Relaxed structures: LiAuSn2

Films of LiAuSn2 with (10-10) faces were cut to different thicknesses. Each has the bulk's composition, and bare surfaces. The in-plane lattice was held at the bulk's, and all atoms relaxed.

LiAuSn2 (P-3m1), relaxed in PBEsol (Quantum ESPRESSO):
{"group": "P-3m1", "cell": {"a": 4.343, "c": 5.328}, "sites": [["Au", "1b", 0, 0, 0.5], ["Li", "1a", 0, 0, 0], ["Sn", "2d", "1/3", "2/3", 0.7252]]}

The (10-10) surface of LiAuSn2 (P-3m1), 3.8 Å film, relaxed in PBEsol (Quantum ESPRESSO):
4
Lattice="4.3425 0 0 0 5.3258 0 0 0 15.5058" pbc="T T F"
Sn 0 4.015 6.967
Li 2.171 0 7.753
Au 2.171 2.663 7.753
Sn 0 1.311 8.539

The (10-10) surface of LiAuSn2 (P-3m1), 7.5 Å film, relaxed in PBEsol (Quantum ESPRESSO):
8
Lattice="4.3425 0 0 0 5.3258 0 0 0 19.2644" pbc="T T F"
Li 2.171 1.047 6.65
Sn 0 4.618 6.944
Au 2.171 3.419 7.913
Sn 0 1.818 8.604
Sn 2.171 3.508 10.66
Au 0 1.907 11.352
Sn 2.171 0.708 12.32
Li 0 4.279 12.614

The (10-10) surface of LiAuSn2 (P-3m1), 11.3 Å film, relaxed in PBEsol (Quantum ESPRESSO):
12
Lattice="4.3425 0 0 0 5.3258 0 0 0 23.0231" pbc="T T F"
Sn 0 3.639 6.99
Li 2.171 0.034 7.224
Au 2.171 2.517 8.018
Sn 0 1.083 8.976
Sn 2.171 3.977 10.31
Li 0 0 11.512
Au 0 2.663 11.512
Sn 2.171 1.349 12.713
Sn 0 4.243 14.047
Au 2.171 2.809 15.006
Li 2.171 5.291 15.799
Sn 0 1.687 16.033

The (10-10) surface of LiAuSn2 (P-3m1), 15.0 Å film, relaxed in PBEsol (Quantum ESPRESSO):
16
Lattice="4.3425 0 0 0 5.3258 0 0 0 26.7817" pbc="T T F"
Sn 0 3.975 7.116
Li 2.171 0.32 7.187
Au 2.171 2.757 8.048
Sn 0 1.313 8.993
Sn 2.171 4.123 10.414
Au 0 2.725 11.487
Li 0 0.082 11.664
Sn 2.171 1.493 12.729
Sn 0 3.833 14.053
Li 2.171 5.243 15.118
Au 2.171 2.601 15.295
Sn 0 1.203 16.368
Sn 2.171 4.013 17.789
Au 0 2.569 18.734
Li 0 5.006 19.595
Sn 2.171 1.351 19.665
